Relaxed structures: Ti2TaNi2Al5

Films of Ti2TaNi2Al5 with (100) faces were cut to different thicknesses. Each has the bulk's composition, and bare surfaces. Indices refer to the conventional cell of the ordered crystal (P4/mbm). The in-plane lattice was held at the bulk's, and all atoms relaxed.

The (100) surface of Ti2TaNi2Al5 (P4/mbm), 4.3 Å film, relaxed in r2SCAN:
10
Lattice="8.644 0 0 0 3.9238 0 0 0 16.6134" pbc="T T F"
Al 5.182 1.962 6.53
Ti 7.001 0 7.091
Ni 1.172 0 7.359
Al 2.563 1.962 7.502
Ta 4.322 0 8.307
Al 0 1.962 8.307
Al 6.081 1.962 9.112
Ni 7.472 0 9.255
Ti 1.643 0 9.522
Al 3.462 1.962 10.084

The (100) surface of Ti2TaNi2Al5 (P4/mbm), 4.3 Å film, relaxed in PBEsol:
10
Lattice="8.6246 0 0 0 3.9098 0 0 0 16.6134" pbc="T T F"
Al 5.18 1.955 6.546
Ti 6.988 0 7.149
Ni 1.162 0 7.315
Al 2.564 1.955 7.47
Ta 4.312 0 8.307
Al 0 1.955 8.307
Al 6.06 1.955 9.143
Ni 7.463 0 9.298
Ti 1.637 0 9.465
Al 3.445 1.955 10.068

The (100) surface of Ti2TaNi2Al5 (P4/mbm), 8.6 Å film, relaxed in r2SCAN:
20
Lattice="8.644 0 0 0 3.9238 0 0 0 20.9257" pbc="T T F"
Al 4.988 1.962 6.548
Ti 6.785 0 6.978
Ni 1.192 0 7.592
Al 2.51 1.962 7.772
Al 8.543 1.962 7.84
Ta 4.296 0 8.379
Al 6.151 1.962 8.952
Ni 7.657 0 9.288
Ti 1.577 0 9.843
Al 3.843 1.962 10.28
Al 8.165 1.962 10.646
Ti 5.899 0 11.083
Ni 3.335 0 11.638
Al 1.829 1.962 11.973
Ta 8.618 0 12.547
Al 4.222 1.962 13.086
Al 6.832 1.962 13.154
Ni 5.514 0 13.334
Ti 2.463 0 13.947
Al 0.666 1.962 14.378

The (100) surface of Ti2TaNi2Al5 (P4/mbm), 8.6 Å film, relaxed in PBEsol:
20
Lattice="8.6246 0 0 0 3.9098 0 0 0 20.9257" pbc="T T F"
Al 4.956 1.955 6.554
Ti 6.75 0 6.998
Ni 1.188 0 7.617
Al 2.498 1.955 7.796
Al 8.508 1.955 7.786
Ta 4.283 0 8.392
Al 6.141 1.955 8.952
Ni 7.665 0 9.279
Ti 1.593 0 9.869
Al 3.852 1.955 10.292
Al 8.164 1.955 10.633
Ti 5.905 0 11.057
Ni 3.352 0 11.647
Al 1.829 1.955 11.974
Ta 8.596 0 12.533
Al 4.196 1.955 13.14
Al 6.81 1.955 13.13
Ni 5.501 0 13.308
Ti 2.437 0 13.928
Al 0.644 1.955 14.372

The (100) surface of Ti2TaNi2Al5 (P4/mbm), 12.9 Å film, relaxed in r2SCAN:
30
Lattice="8.644 0 0 0 3.9238 0 0 0 25.2379" pbc="T T F"
Al 5.069 1.962 6.519
Ti 6.856 0 6.987
Ni 1.203 0 7.573
Al 2.529 1.962 7.657
Al 8.578 1.962 7.913
Ta 4.317 0 8.33
Al 6.156 1.962 8.967
Ni 7.657 0 9.327
Ti 1.531 0 9.83
Al 3.737 1.962 10.134
Al 8.153 1.962 10.712
Ti 5.931 0 11.129
Ni 3.314 0 11.587
Al 1.818 1.962 12.031
Ta 0 0 12.619
Al 4.322 1.962 12.619
Al 6.826 1.962 13.206
Ni 5.33 0 13.651
Ti 2.713 0 14.109
Al 0.491 1.962 14.525
Al 4.907 1.962 15.104
Ti 7.113 0 15.407
Ni 0.987 0 15.911
Al 2.488 1.962 16.271
Ta 4.327 0 16.908
Al 0.066 1.962 17.325
Al 6.115 1.962 17.581
Ni 7.441 0 17.664
Ti 1.788 0 18.251
Al 3.574 1.962 18.719

The (100) surface of Ti2TaNi2Al5 (P4/mbm), 12.9 Å film, relaxed in PBEsol:
30
Lattice="8.6246 0 0 0 3.9098 0 0 0 25.2379" pbc="T T F"
Al 5.043 1.955 6.528
Ti 6.816 0 7.02
Ni 1.185 0 7.6
Al 2.508 1.955 7.659
Al 8.533 1.955 7.897
Ta 4.292 0 8.341
Al 6.125 1.955 8.984
Ni 7.641 0 9.337
Ti 1.522 0 9.858
Al 3.711 1.955 10.136
Al 8.134 1.955 10.718
Ti 5.911 0 11.128
Ni 3.304 0 11.593
Al 1.811 1.955 12.048
Ta 0 0 12.619
Al 4.312 1.955 12.619
Al 6.814 1.955 13.19
Ni 5.321 0 13.645
Ti 2.713 0 14.11
Al 0.491 1.955 14.52
Al 4.914 1.955 15.102
Ti 7.103 0 15.38
Ni 0.984 0 15.901
Al 2.499 1.955 16.254
Ta 4.333 0 16.897
Al 0.092 1.955 17.341
Ni 7.44 0 17.638
Al 6.116 1.955 17.579
Ti 1.808 0 18.218
Al 3.582 1.955 18.71

The (100) surface of Ti2TaNi2Al5 (P4/mbm), 17.2 Å film, relaxed in r2SCAN:
40
Lattice="8.644 0 0 0 3.9238 0 0 0 29.5501" pbc="T T F"
Al 5.051 1.962 6.512
Ti 6.841 0 6.978
Ni 1.184 0 7.557
Al 2.513 1.962 7.657
Al 8.56 1.962 7.905
Ta 4.303 0 8.321
Al 6.141 1.962 8.959
Ni 7.639 0 9.318
Ti 1.525 0 9.813
Al 3.731 1.962 10.13
Al 8.132 1.962 10.703
Ti 5.897 0 11.112
Ni 3.295 0 11.591
Al 1.814 1.962 12.001
Ta 8.636 0 12.608
Al 4.318 1.962 12.624
Al 6.823 1.962 13.204
Ni 5.332 0 13.658
Ti 2.76 0 14.128
Al 0.589 1.962 14.424
Al 4.911 1.962 15.126
Ti 7.082 0 15.423
Ni 1.01 0 15.892
Al 2.501 1.962 16.346
Ta 4.314 0 16.943
Al 8.64 1.962 16.926
Al 6.136 1.962 17.549
Ni 7.617 0 17.959
Ti 1.575 0 18.438
Al 3.81 1.962 18.847
Al 8.053 1.962 19.42
Ti 5.847 0 19.737
Ni 3.317 0 20.232
Al 1.819 1.962 20.591
Ta 8.625 0 21.229
Al 4.238 1.962 21.645
Al 6.835 1.962 21.893
Ni 5.506 0 21.993
Ti 2.519 0 22.572
Al 0.729 1.962 23.038

The (100) surface of Ti2TaNi2Al5 (P4/mbm), 17.2 Å film, relaxed in PBEsol:
40
Lattice="8.6246 0 0 0 3.9098 0 0 0 29.5501" pbc="T T F"
Al 5.031 1.955 6.525
Ti 6.808 0 7.016
Ni 1.173 0 7.588
Al 2.499 1.955 7.667
Al 8.522 1.955 7.894
Ta 4.286 0 8.336
Al 6.118 1.955 8.979
Ni 7.63 0 9.334
Ti 1.523 0 9.845
Al 3.716 1.955 10.138
Al 8.118 1.955 10.716
Ti 5.884 0 11.117
Ni 3.293 0 11.603
Al 1.812 1.955 12.017
Ta 8.62 0 12.612
Al 4.316 1.955 12.63
Al 6.82 1.955 13.204
Ni 5.332 0 13.659
Ti 2.77 0 14.137
Al 0.599 1.955 14.422
Al 4.911 1.955 15.128
Ti 7.083 0 15.413
Ni 1.02 0 15.891
Al 2.507 1.955 16.347
Ta 4.308 0 16.938
Al 0.003 1.955 16.92
Al 6.124 1.955 17.533
Ni 7.605 0 17.947
Ti 1.572 0 18.433
Al 3.805 1.955 18.834
Al 8.029 1.955 19.412
Ti 5.836 0 19.706
Ni 3.318 0 20.216
Al 1.806 1.955 20.571
Ta 8.598 0 21.214
Al 4.21 1.955 21.656
Al 6.811 1.955 21.883
Ni 5.485 0 21.962
Ti 2.496 0 22.534
Al 0.719 1.955 23.025
